Relaxed structures: HfPtSe4

In HfPtSe4, every Se atom was replaced by S or Te. Each began in the structure of HfPtSe4, and the atoms and the lattice relaxed within its symmetry.

HfPtTe4 (P2/m), unstable to distortion according to a learned potential, relaxed in PBE+D3(BJ) (VASP):
{"group": "P2/m", "cell": {"a": 6.071, "b": 3.993, "c": 6.674, "beta": 91.05}, "sites": [["Hf", "1f", 0, 0.5, 0.5], ["Pt", "1a", 0, 0, 0], ["Te", "2m", 0.2893, 0, 0.6703], ["Te", "2n", 0.255, 0.5, 0.1474]]}

HfPtS4 (P2/m), held on the lattice of HfPtSe4, relaxed in PBE+D3(BJ) (VASP):
{"group": "P2/m", "cell": {"a": 5.893, "b": 3.741, "c": 6.096, "beta": 92.34}, "sites": [["Hf", "1f", 0, 0.5, 0.5], ["Pt", "1a", 0, 0, 0], ["S", "2m", 0.241, 0, 0.6827], ["S", "2n", 0.2249, 0.5, 0.1487]]}
